Relaxed structures: Ag2Mo2O7

In Ag2Mo2O7, one Ag atom in 8 (5-fold site) was replaced by Mg, Mn or Hg. All runs used one cell of 44 atoms, in which the atoms and the lattice relaxed.

Ag2Mo2O7 (P-1), relaxed in r2SCAN:
{"group": "P-1", "cell": {"a": 6.015, "b": 7.333, "c": 7.688, "alpha": 117.68, "beta": 93.95, "gamma": 94.46}, "sites": [["Ag", "2i", 0.1275, 0.7129, 0.5054], ["Ag", "2i", 0.4066, 0.3005, 0.3], ["Mo", "2i", 0.1394, 0.7034, 0.9872], ["Mo", "2i", 0.3919, 0.2639, 0.769], ["O", "2i", 0.0157, 0.6265, 0.7448], ["O", "2i", 0.1198, 0.3565, 0.9104], ["O", "2i", 0.1884, 0.9665, 0.0939], ["O", "2i", 0.2827, 0.2616, 0.5499], ["O", "2i", 0.3091, 0.7153, 0.2522], ["O", "2i", 0.3348, 0.0115, 0.7291], ["O", "2i", 0.4357, 0.6198, 0.9193]]}

Mg substituting for Ag (5-fold site) in Ag2Mo2O7 (P-1), 1 in 8, relaxed in r2SCAN:
44
Lattice="-2.5635 3.7761 6.4581 -3.895 -8.0422 -0.1181 5.4598 -2.789 6.886" pbc="T T T"
Mo -1.743 -3.105 1.487
Ag -2.375 -6.55 1.928
O -1.736 -1.444 1.874
O -1.08 -3.906 2.903
Ag 1.419 -3.88 3.436
O 0.789 0.186 3.62
Ag -1.862 -5.102 4.565
O -3.003 -0.814 4.716
O -1.289 2.154 4.693
O 1.252 -2.199 4.946
O -0.828 -8.138 5.011
O 0.612 -5.316 5.033
Mo 1.251 -0.498 5.161
O -1.782 -3.055 5.811
O -0.578 -0.441 5.935
O -2.932 -6.43 5.991
O 1.538 -7.913 6.206
O 2.981 -5.691 6.363
O 4.077 -2.389 6.387
Mo -0.999 1.78 6.423
Mo -2.057 -1.518 6.483
Mo 1.093 -5.531 6.722
Mo -0.024 -8.829 6.795
O -3.99 -1.438 6.877
O -5.114 -4.738 7.012
O -2.524 0.796 6.952
O -0.423 -6.546 7.259
O 1.956 -0.618 7.292
O 0.877 -3.996 7.417
Mo -2.251 -6.498 8.063
O -1.59 -1.721 8.171
O -2.313 -4.798 8.253
O -0.118 1.07 8.276
O 0.459 -8.849 8.552
O 1.916 -6.372 8.586
Ag 0.915 -1.964 8.744
O -1.569 -7.119 9.617
Ag -2.353 -3.178 9.816
Mg 0.457 -7.285 9.872
Ag 3.484 -2.378 10.051
O 0.09 -3.276 10.327
O 0.75 -5.811 11.226
Ag 1.411 -0.507 11.277
Mo 0.692 -4.145 11.727

Mg substituting for Ag (5-fold site) in Ag2Mo2O7 (P-1), 1 in 8, relaxed in PBEsol:
44
Lattice="-2.6655 3.7828 6.3744 -3.7867 -7.9447 -0.0775 5.5044 -2.8835 6.7806" pbc="T T T"
Mo -1.664 -3.06 1.497
O -1.644 -1.393 1.882
Ag -2.308 -6.456 1.954
O -1.012 -3.854 2.923
Ag 1.569 -3.91 3.422
O 0.765 0.212 3.552
Ag -1.747 -5.072 4.529
O -1.282 2.13 4.641
O -3.06 -0.737 4.669
O 1.138 -2.22 4.816
O -0.754 -8.112 4.942
O 0.738 -5.334 4.963
Mo 1.192 -0.524 5.084
O -1.887 -3.029 5.738
O -2.815 -6.366 5.947
O -0.623 -0.44 5.863
O 1.61 -7.92 6.141
O 4.015 -2.485 6.235
O 3.109 -5.742 6.271
Mo -2.131 -1.477 6.4
Mo -1.001 1.764 6.37
Mo 0.032 -8.822 6.69
Mo 1.218 -5.563 6.661
O -4.066 -1.369 6.832
O -2.55 0.819 6.89
O -4.987 -4.639 6.981
O -0.319 -6.546 7.189
O 1.897 -0.683 7.162
O 1.024 -4.013 7.342
Mo -2.139 -6.472 7.987
O -1.668 -1.692 8.097
O -2.155 -4.773 8.219
O -0.138 1.039 8.181
O 0.502 -8.878 8.452
O 2.028 -6.402 8.494
Ag 0.852 -1.988 8.629
O -1.471 -7.144 9.528
Ag -2.427 -3.143 9.691
Mg 0.565 -7.315 9.764
Ag 3.384 -2.431 9.883
O 0.053 -3.298 10.178
O 0.733 -5.812 11.101
Ag 1.415 -0.588 11.103
Mo 0.663 -4.145 11.592

Mg substituting for Ag (5-fold site) in Ag2Mo2O7 (P-1), 1 in 8, relaxed in HSE06:
44
Lattice="-2.7297 3.9994 6.5194 -3.6492 -8.1433 -0.1404 5.5734 -3.027 6.8987" pbc="T T T"
Mo -1.586 -3.193 1.508
Ag -2.301 -6.722 1.714
O -1.473 -1.595 2.029
O -1 -4.134 2.836
Ag 1.563 -3.988 3.525
O -2.826 -7.776 3.551
O -3.09 -0.659 4.707
Ag -1.526 -5.024 4.843
O -1.313 2.313 4.793
O 1.121 -2.08 4.86
O -0.611 -8.248 5.023
O 0.889 -5.456 5.121
Mo 1.216 -0.419 5.173
O -1.869 -2.886 5.757
O -0.637 -0.333 5.936
O -2.716 -6.506 6.061
O 1.778 -8.193 6.192
O 3.971 -2.437 6.4
O 3.219 -5.883 6.472
Mo -2.132 -1.383 6.474
Mo -0.999 1.831 6.457
Mo 0.177 -8.992 6.786
Mo 1.352 -5.709 6.799
O -4.056 -1.305 6.828
O -2.545 0.88 6.998
O -4.831 -4.848 7.121
O -0.154 -6.728 7.305
O 1.91 -0.631 7.275
O 1.139 -4.202 7.51
Mo -2.018 -6.677 8.111
O -1.691 -1.67 8.127
O -2.018 -5 8.337
O -0.117 1.039 8.357
O 0.634 -9.064 8.543
O 2.17 -6.609 8.618
Ag 0.867 -2.012 8.742
O -1.332 -7.34 9.625
Ag -2.245 -3.201 9.81
Mg 0.682 -7.478 9.874
Ag 3.494 -2.578 9.973
O 0.126 -3.313 10.412
O 0.789 -5.887 11.174
Ag 1.454 -0.579 11.371
Mo 0.739 -4.259 11.738

Mn substituting for Ag (5-fold site) in Ag2Mo2O7 (P-1), 1 in 8, spin-polarized, relaxed in r2SCAN:
44
Lattice="-2.4566 3.7002 6.476 -4.0054 -8.054 -0.126 5.4301 -2.6966 6.9659" pbc="T T T"
Mo -1.821 -3.099 1.47
O -1.869 -1.424 1.808
Ag -2.427 -6.56 1.966
O -1.195 -3.858 2.929
Ag -1.856 0.345 3.197
Ag 1.302 -3.828 3.449
O 0.816 0.155 3.664
Ag -2.021 -5.087 4.552
O -1.294 2.069 4.739
O -2.924 -0.882 4.757
O 0.508 -5.286 5.049
O 1.367 -2.204 5.011
O -0.9 -8.108 5.059
Mo 1.307 -0.499 5.211
O -1.718 -3.103 5.884
O -3.021 -6.443 6.021
O -0.518 -0.485 5.997
O 1.462 -7.839 6.251
O 2.889 -5.633 6.39
O 4.136 -2.321 6.436
Mo -0.972 1.736 6.478
Mo -1.996 -1.566 6.552
Mo 0.994 -5.487 6.738
Mo -0.081 -8.78 6.852
O -3.929 -1.502 6.921
O -5.212 -4.788 7.044
O -2.487 0.726 7.006
O -0.516 -6.508 7.288
O 0.775 -3.95 7.428
O 2.013 -0.593 7.36
Mo -2.332 -6.493 8.104
O -1.528 -1.754 8.242
O -2.442 -4.792 8.295
O -0.08 1.047 8.321
O 0.416 -8.811 8.608
O 1.813 -6.295 8.607
Ag 0.997 -1.965 8.812
O -1.646 -7.092 9.669
Ag -2.292 -3.224 9.885
Mn 0.429 -7.248 9.981
O 0.163 -3.29 10.388
Ag 1.418 -0.479 11.34
O 0.819 -5.802 11.365
Mo 0.748 -4.111 11.823

Mn substituting for Ag (5-fold site) in Ag2Mo2O7 (P-1), 1 in 8, spin-polarized, relaxed in PBEsol:
44
Lattice="-2.6335 3.7331 6.3738 -3.8329 -7.9444 -0.0526 5.4599 -2.8518 6.794" pbc="T T T"
Mo -1.703 -3.059 1.499
O -1.702 -1.386 1.869
Ag -2.398 -6.438 2
O -1.094 -3.849 2.949
Ag 1.548 -3.892 3.43
O 0.72 0.172 3.563
Ag -1.904 -5.064 4.505
O -3.036 -0.785 4.696
O -1.318 2.069 4.669
O 1.133 -2.242 4.844
O 0.682 -5.326 4.942
O -0.818 -8.132 4.965
Mo 1.176 -0.544 5.096
O -1.872 -3.068 5.792
O -0.621 -0.472 5.907
O -2.878 -6.376 5.973
O 1.554 -7.904 6.143
O 3.046 -5.73 6.269
O 4.018 -2.469 6.258
Mo -2.127 -1.515 6.447
Mo -1.009 1.733 6.41
Mo 1.153 -5.543 6.643
Mo -0.017 -8.799 6.719
O -4.06 -1.419 6.859
O -2.551 0.772 6.932
O -5.056 -4.658 7.02
O -0.385 -6.534 7.158
O 1.904 -0.686 7.184
O 0.957 -3.991 7.316
Mo -2.172 -6.459 8.004
O -1.663 -1.718 8.145
O -2.211 -4.761 8.237
O -0.124 1.027 8.201
O 0.477 -8.835 8.494
O 1.933 -6.369 8.481
Ag 0.862 -2.005 8.65
O -1.469 -7.113 9.545
Ag -2.478 -3.168 9.727
Mn 0.569 -7.316 9.826
Ag 3.378 -2.428 9.914
O 0.054 -3.347 10.18
O 0.742 -5.856 11.144
Ag 1.427 -0.592 11.109
Mo 0.651 -4.164 11.614

Hg substituting for Ag (5-fold site) in Ag2Mo2O7 (P-1), 1 in 8, spin-polarized, relaxed in PBEsol (doubtful):
44
Lattice="-2.6551 3.7303 6.5214 -3.8524 -7.9591 -0.0405 5.4289 -2.8403 6.9203" pbc="T T T"
Mo -1.654 -2.953 1.471
O -1.702 -1.266 1.788
Ag -2.397 -6.491 2.051
O -1.109 -3.7 2.971
Ag -2.01 0.354 3.243
Hg -4.173 -4.689 3.36
Ag 1.383 -3.873 3.463
O 0.605 0.157 3.666
Ag -1.79 -5.043 4.637
O 1.197 -2.241 4.909
O -3.041 -0.812 4.86
O -1.536 1.944 4.869
O -0.929 -8.03 5.074
O 0.542 -5.354 5.069
Mo 1.128 -0.542 5.189
O -1.957 -3.093 6.008
O -2.967 -6.371 6.121
O -0.649 -0.536 6.052
O 4.013 -2.385 6.206
O 1.464 -7.779 6.266
O 2.985 -5.668 6.329
Mo -2.173 -1.525 6.645
Mo -1.012 1.728 6.579
Mo -0.058 -8.785 6.818
Mo 1.056 -5.546 6.769
O -4.09 -1.387 7.031
O -2.566 0.742 7.103
O -5.055 -4.667 7.195
O 1.858 -0.685 7.274
O -0.446 -6.538 7.373
O 0.842 -3.98 7.409
Mo -2.241 -6.584 8.221
O -1.679 -1.711 8.346
O -0.196 0.963 8.333
O 0.359 -9.006 8.528
O 1.965 -6.251 8.515
O -2.255 -4.888 8.533
Ag 0.855 -2.013 8.777
O -1.759 -7.334 9.73
Ag -2.479 -3.22 9.925
O 0.077 -3.25 10.393
Ag 1.337 -0.614 11.365
O 0.518 -5.722 11.553
Mo 0.581 -4.032 11.89
